Computed properties of Rh2InSn3 (Fmm2)

This crystal was modelled from RhSn2 (I4/mcm) by replacing 25% of the Sn by In in an ordered pattern.

How was it computed?
The DFT code relaxed the cell in PBEsol, with the DFT code's soft PAW datasets, plane waves to 420 eV, Gaussian smearing of 0.1 eV. A copy was also relaxed with the hybrid HSE06 and the machine-learned potential MACE-MPA-0.

Computing times, on virtual CPUs of a shared AMD EPYC server
Method | k-points | One run
PBEsol | 8×8×8 | 64 s on 1 CPU
r2SCAN | 8×8×8 | 54 s on 1 CPU
HSE06 | 7×7×7 | 68 s on 6 CPUs
MACE-MPA-0 | n/a | under 1 s on 1 CPU
PBEsol+DMFT (w2dynamics) | 8×8×8 | not given
One run is the wall time to compute the 6-atom cell from scratch, at fixed geometry with those k-points, plus any analysis of its bands, orbitals and charges, which differs between methods. DMFT's k-points and times are for primitive cells, which can have fewer atoms, and one run covers its bands and all the iterations of its loop.

HSE06 tends to make a metal's bands too wide and its moments too large, so a GGA is often nearer to measurement. The density of states is a broadened average over interpolated bands, and can be 20% or more from the value at the Fermi level itself.

Where are the atoms?
The crystal is orthorhombic (Fmm2). Its primitive cell in extended XYZ format, in Å:
6
Lattice="-3.2358 3.2358 2.8121 3.2358 -3.2358 2.8121 3.1827 3.1827 -2.8121" pbc="T T T"
Rh 0.001 0.001 1.406
Rh 0.001 0.001 4.218
In 1.01 4.246 0
Sn 2.167 -1.069 2.812
Sn 2.16 1.026 0
Sn 1.026 2.16 2.812

What is known of its stability?
At 0 K, PBEsol finds no imaginary vibration at the zone centre. Its PBEsol energy of mixing from RhSn2 and RhIn2 in the I4/mcm structure is −6 meV/atom.

What does the calculation predict?
Property | Method and value
Formation energy (eV/atom) | PBEsol gives −0.439, HSE06 gives −0.516, MACE-MPA-0 gives −0.396
Volume per atom (Å³) | PBEsol gives 19.31, HSE06 gives 19.47, MACE-MPA-0 gives 20.09
Bulk modulus (GPa) | PBEsol gives 125, MACE-MPA-0 gives 100
Density of states within 0.4 eV of E_F (states/eV per atom) | PBEsol gives 0.44, HSE06 gives 0.36
Shear modulus (GPa) | PBEsol gives 56, MACE-MPA-0 gives 44

It has no band gap in PBEsol, and the states at the Fermi level are mainly Sn p and Rh d. It has none in HSE06 either. Dynamical mean-field theory (PBEsol+DMFT in w2dynamics; U = 4.5 eV and J = 0.67 eV on Rh d) describes the paramagnet at 600 K. Such results depend on U and J. The paramagnet is a Fermi liquid. It has a mass enhancement of 1.1 and no large unscreened d moment.